CsFeTe2O6 (P63mc)

The starting structure is that of RbScSe2O6 (P63mc), with Sc replaced by Fe, Se replaced by Te, and Rb replaced by Cs.

VASP relaxed the atoms and the lattice in PBE+U, with PBE PAW potentials (O, Fe_pv, Te, Cs_sv), a 520 eV cutoff, Gaussian smearing of 0.05 eV, U = 5.3 eV on Fe d and 5×5×2 k-points along the computed cell's own vectors. r2SCAN was run once at that geometry, with no U, from the same starting spins. The spins are collinear and spin–orbit coupling is left out, so no moment has an orbital part. An atom's moment is the part within a sphere round it, so the atoms' moments needn't add up to the cell's. In a test, such moments on V to Ni lay typically 0.2 to 0.4 μB from measured ordered moments. In a test, a search of spin orders like the one below ended with antiparallel spins for three in four known antiferromagnets, and with parallel ones for seven in eight ferromagnets.

Computing times, on virtual CPUs of a shared server
Method | k-points | Work | Runs | Total CPU time
PBE+U (VASP) | 5×5×2 | 1 cell of 20 atoms, relaxed | 13 | 2.2 h
r2SCAN (VASP) | 5×5×2 | 1 cell of 20 atoms, fixed geometry | 1 | 43 min
A total includes any relaxation, mostly from another method's geometry, and further runs for band edges, spin states, other properties or references, whose cells and meshes can differ.

The PBE+U formation energy is against the pure elements, each relaxed by the same method but with no U on Fe. It includes the fitted corrections of Wang et al. (2021) that the Materials Project uses: −0.687 eV for each O and −2.256 eV for each Fe. In a test on known compounds, such values lay typically 0.05 eV per atom from measured enthalpies, and over 0.18 in one case of ten. It doesn't show whether the crystal is stable against other compounds.

Net spin moment of the 20-atom cell: PBE+U gives 10.00 μB, r2SCAN gives 10.00 μB
Formation energy: PBE+U gives −1.674 eV/atom
Volume: PBE+U gives 19.20 Å³ per atom

In PBE+U the state given has parallel spins, and a gap at the computed k-points. Its spins started with sizes of 5 μB on Fe. The crystal was first relaxed from a start with parallel spins, and one other pattern of signs was then tried at that geometry. The first state is the one given. The other had antiparallel spins that cancel, and lay within 1 meV per atom of Fe of it, above or below. So small a difference leaves the true order open. The relaxation kept the symmetry of the atoms and their starting spins. Any distortions of under 0.02 Å were then averaged out.

The crystal is hexagonal, P63mc (No. 186), with a = 5.790 Å, c = 13.227 Å. These and the sites are of the conventional cell, and the computed one has 20 atoms.

Element | Site | Position | Spin moment in PBE+U (μB) | Spin moment in r2SCAN (μB)
O | 6c | 0.5017, 0.0034, 0.3067 | 0.06 | 0.07
O | 6c | 0.3286, 0.1643, 0.4851 | 0.10 | 0.12
Fe | 2b | 2/3, 1/3, 0.4009 | 4.33 | 4.16
Te | 2b | 1/3, 2/3, 0.2443 | 0.04 | 0.06
Te | 2a | 0, 0, 0.4120 | 0.02 | 0.02
Cs | 2b | 2/3, 1/3, 0.0845 | 0.00 | 0.00